Relaxed structures: CuGaO2

In CuGaO2, every Cu atom was replaced by Li, Ag, In or Au. Each began in the structure of CuGaO2, and the atoms and the lattice relaxed within its symmetry.

CuGaO2 (P4mm), unstable to distortion according to a learned potential, relaxed in r2SCAN+rVV10 (VASP):
{"group": "P4mm", "cell": {"a": 3.911, "c": 3.145}, "sites": [["Cu", "1b", 0.5, 0.5, 0.9074], ["Ga", "1a", 0, 0, 0.104], ["O", "2c", 0, 0.5, 0.9943]]}

CuGaO2 (P4mm), unstable to distortion according to a learned potential, relaxed in rev-vdW-DF2 (VASP):
{"group": "P4mm", "cell": {"a": 3.931, "c": 3.233}, "sites": [["Cu", "1b", 0.5, 0.5, 0.8966], ["Ga", "1a", 0, 0, 0.1241], ["O", "2c", 0, 0.5, 0.9896]]}

LiGaO2 (P4mm), unstable to distortion according to a learned potential, relaxed in r2SCAN+rVV10 (VASP):
{"group": "P4mm", "cell": {"a": 3.762, "c": 3.65}, "sites": [["Ga", "1a", 0, 0, 0.013], ["Li", "1b", 0.5, 0.5, 0.9787], ["O", "2c", 0, 0.5, 0.0042]]}

AgGaO2 (P4/mmm), unstable to distortion according to a learned potential, relaxed in r2SCAN+rVV10 (VASP):
{"group": "P4/mmm", "cell": {"a": 3.766, "c": 3.555}, "sites": [["Ag", "1d", 0.5, 0.5, 0.5], ["Ga", "1a", 0, 0, 0], ["O", "2f", 0, 0.5, 0]]}

InGaO2 (P4mm), unstable to distortion according to a learned potential, relaxed in r2SCAN+rVV10 (VASP):
{"group": "P4mm", "cell": {"a": 3.67, "c": 4.637}, "sites": [["Ga", "1a", 0, 0, 0.174], ["In", "1b", 0.5, 0.5, 0.7519], ["O", "2c", 0, 0.5, 0.0371]]}

AuGaO2 (P4mm), unstable to distortion according to a learned potential, relaxed in r2SCAN+rVV10 (VASP):
{"group": "P4mm", "cell": {"a": 4.21, "c": 3.125}, "sites": [["Au", "1b", 0.5, 0.5, 0.9053], ["Ga", "1a", 0, 0, 0.0824], ["O", "2c", 0, 0.5, 0.0062]]}

AuGaO2 (P4mm), unstable to distortion according to a learned potential, relaxed in rev-vdW-DF2 (VASP):
{"group": "P4mm", "cell": {"a": 4.237, "c": 3.208}, "sites": [["Au", "1b", 0.5, 0.5, 0.8964], ["Ga", "1a", 0, 0, 0.0963], ["O", "2c", 0, 0.5, 0.0036]]}
